Computed properties of Cs2Ga2SO3 (R-3m)

Cs2Ga2SO3 was built from CsAlO2 (Fd-3m) by replacing 25% of the O by S in an ordered pattern, then replacing Al by Ga.

Method
The geometry is from PBE (ABINIT, 40 Ha cutoff) under symmetry constraints. Single-point runs followed with the hybrid HSE06 (VASP). Values from the machine-learned potential SevenNet-0 and LAK (VASP) follow a separate relaxation.

Computing times, on virtual CPUs of a shared server
Method | k-points | One run
PBE (ABINIT) | 6×6×6 | 2 min on 16 CPUs
LAK (VASP) | 6×6×6 | not given
HSE06 (VASP) | 3×3×3 | not given
SevenNet-0 | n/a | under 1 s on 1 CPU
One run is the wall time to compute the 8-atom cell from scratch, at fixed geometry with those k-points, plus any analysis of its bands, orbitals and charges, which differs between methods.

A machine-learned potential finds that this structure, once disturbed, distorts and gains at least 39 meV per atom. The formation energy's elemental references include the S8 molecule.

Structure
data_Cs2Ga2SO3
_symmetry_space_group_name_H-M 'R-3m'
_symmetry_Int_Tables_number 166
_cell_length_a 6.041
_cell_length_b 6.041
_cell_length_c 17.414
_cell_angle_alpha 90
_cell_angle_beta 90
_cell_angle_gamma 120
loop_
_atom_site_label
_atom_site_fract_x
_atom_site_fract_y
_atom_site_fract_z
S1 0 0 0
O1 0 0.5 0.5
Ga1 0 0 0.1361
Cs1 0 0 0.3918

Stability
At 0 K, local-orbital LDA in the program CP2K finds it unstable, with imaginary vibration at the zone centre (down to 167i cm⁻¹).

Properties
Property | Method and value
Band gap (eV) | PBE gives 1.89, HSE06 gives 3.30, LAK gives 2.96
Formation energy (eV/atom) | PBE gives −1.488, SevenNet-0 gives −1.564, LAK gives −1.823
Volume per atom (Å³) | PBE gives 22.93, SevenNet-0 gives 22.65, LAK gives 22.55
Bulk modulus (GPa) | SevenNet-0 gives 57
Shear modulus (GPa) | SevenNet-0 gives 22
Debye temperature from elasticity (K) | SevenNet-0 gives 261

In PBE the gap is nearly direct; the valence edge is mainly S p and O p.